Crystal record: TaFeGe (Pnma)

The starting structure is Materials Project mp-1103196.

VASP relaxed the atoms and the lattice in PBE, with PBE PAW potentials (Fe_pv, Ge_d, Ta_pv), a 520 eV cutoff, Gaussian smearing of 0.1 eV and 4×7×4 k-points along the computed cell's own vectors. The spins are collinear and spin–orbit coupling is left out, so no moment has an orbital part. An atom's moment is the part within a sphere round it, so the atoms' moments needn't add up to the cell's.

Computing times, on virtual CPUs of a shared Intel Xeon server
Method | k-points | Work | Runs | Total CPU time
PBE (VASP) | 4×7×4 | 1 cell of 12 atoms, relaxed | 6 | 6.3 h
A total includes any relaxation, mostly from another method's geometry, and further runs for band edges, spin states, other properties or references, whose cells and meshes can differ.

The PBE formation energy is against the pure elements, each relaxed by the same method, and has no fitted corrections. In a test on known compounds, such values lay typically 0.05 eV per atom from measured enthalpies, and over 0.18 in one case of ten. It doesn't show whether the crystal is stable against other compounds.

The crystal is orthorhombic, Pnma (No. 62), with a = 6.268 Å, b = 3.855 Å, c = 7.073 Å. These and the sites are of the conventional cell, and the computed one has 12 atoms.

Element | Site | Position | Spin moment in PBE (μB)
Fe | 4c | 0.1427, 1/4, 0.5669 | 0.00
Ge | 4c | 0.2323, 3/4, 0.3896 | 0.00
Ta | 4c | 0.0136, 1/4, 0.1989 | 0.00

Net spin moment of the 12-atom cell: PBE gives 0.00 μB
Formation energy: PBE gives −0.311 eV/atom
Volume: PBE gives 14.24 Å³ per atom

In PBE the state given has no atom with a moment of 0.1 μB or more, and no gap or one of under 0.1 eV. Its spins started with sizes of 3 μB on Fe. The crystal was first relaxed from a start with parallel spins, and two other patterns of signs were then tried at that geometry. Both ended with much the same moments as the first. An order that wasn't tried may lie lower. The relaxation kept the symmetry of the atoms and their starting spins. Any distortions of under 0.02 Å were then averaged out.